Magnetic moments of Tl3Cr2SbO6 (C2/m)

The starting structure is that of Na3SbFe2O6 (C2/m), with Fe replaced by Cr, and Na replaced by Tl.

Method
VASP relaxed the atoms and the lattice in PBE+U, with PBE PAW potentials (O, Cr_pv, Sb, Tl_d), a 520 eV cutoff, Gaussian smearing of 0.05 eV, U = 3.7 eV on Cr d and 5×5×2 k-points along the computed cell's own vectors. r2SCAN was run once at that geometry, with no U, from the same starting spins. Its potential for Cr has the 3p shell in the core. The spins are collinear and spin–orbit coupling is left out, so no moment has an orbital part. An atom's moment is the part within a sphere round it, so the atoms' moments needn't add up to the cell's. In a test, such moments on V to Ni lay typically 0.2 to 0.4 μB from measured ordered moments. In a test, a search of spin orders like the one below ended with antiparallel spins for three in four known antiferromagnets, and with parallel ones for seven in eight ferromagnets.

Computing times, on virtual CPUs of a shared Intel Xeon server
Method | k-points | Work | Runs | Total CPU time
PBE+U (VASP) | 5×5×2 | 1 cell of 24 atoms, relaxed | 20 | 6.9 h
r2SCAN (VASP) | 5×5×2 | 1 cell of 24 atoms, fixed geometry | 1 | 2.7 h
A total includes any relaxation, mostly from another method's geometry, and further runs for band edges, spin states, other properties or references, whose cells and meshes can differ.

A machine-learned potential finds that the relaxed structure, once disturbed, distorts and gains about 8 meV per atom or more. The atoms moved far, or the cell changed much in shape, as it relaxed. So its bonds may not be those of the starting structure. In a metal, r2SCAN tends to overstate moments. The PBE+U formation energy is against the pure elements, each relaxed by the same method but with no U on Cr. It includes the fitted corrections of Wang et al. (2021) that the Materials Project uses: −0.687 eV for each O and −1.999 eV for each Cr. In a test on known compounds, such values lay typically 0.05 eV per atom from measured enthalpies, and over 0.18 in one case of ten. It doesn't show whether the crystal is stable against other compounds.

Results
Property | Method and value
Net spin moment of the 24-atom cell | PBE+U gives 0.00 μB, r2SCAN gives 0.00 μB
Formation energy | PBE+U gives −1.595 eV/atom
Volume | PBE+U gives 16.27 Å³ per atom

In PBE+U the state given has antiparallel spins that cancel, and no gap or one of under 0.1 eV. Its spins started with sizes of 4 μB on Cr. The cell was doubled to hold this order. The crystal was first relaxed from a start with parallel spins, and two other patterns of signs were then tried at that geometry. The lower lay 2 meV per atom of Cr below the first state, so it was relaxed in its turn and is the one given. The first had parallel spins, with a net moment of 11.50 μB for this cell. So small a difference leaves the true order open. The relaxation kept the symmetry of the atoms and their starting spins. Any distortions of under 0.02 Å were then averaged out.

Structure
The crystal is monoclinic (C2/m). Its 24-atom cell in JSON:
{"lattice_angstrom": [[-2.6589, -4.7363, -0.6482], [-2.6589, 4.7363, -0.6482], [5.3471, 0.0, -14.1998]], "species": ["O", "O", "O", "O", "O", "O", "O", "O", "O", "O", "O", "O", "Cr", "Cr", "Cr", "Cr", "Sb", "Sb", "Tl", "Tl", "Tl", "Tl", "Tl", "Tl"], "fractional": [[0.8572, 0.5219, 0.5657], [0.9781, 0.6428, 0.9343], [0.6428, 0.9781, 0.9343], [0.5219, 0.8572, 0.5657], [0.3131, 0.3131, 0.9343], [0.1869, 0.1869, 0.5657], [0.3572, 0.0219, 0.0657], [0.4781, 0.1428, 0.4343], [0.1428, 0.4781, 0.4343], [0.0219, 0.3572, 0.0657], [0.8131, 0.8131, 0.4343], [0.6869, 0.6869, 0.0657], [0.3333, 0.6667, 0.0], [0.6667, 0.3333, 0.0], [0.8333, 0.1667, 0.5], [0.1667, 0.8333, 0.5], [0.0, 0.0, 0.0], [0.5, 0.5, 0.5], [0.25, 0.25, 0.75], [0.9171, 0.5829, 0.75], [0.5829, 0.9171, 0.75], [0.75, 0.75, 0.25], [0.4171, 0.0829, 0.25], [0.0829, 0.4171, 0.25]]}

Spin moments in μB, in the same order of atoms:
PBE+U: 0.05 −0.05 −0.05 0.05 −0.05 0.05 −0.05 0.05 0.05 −0.05 0.05 −0.05 2.99 2.99 −2.99 −2.99 −0.01 0.01 0.00 0.00 0.00 0.00 0.00 0.00
r2SCAN: 0.03 −0.03 −0.03 0.03 −0.03 0.03 −0.03 0.03 0.03 −0.03 0.03 −0.03 2.90 2.90 −2.90 −2.90 −0.01 0.01 0.00 0.00 0.00 0.00 0.00 0.00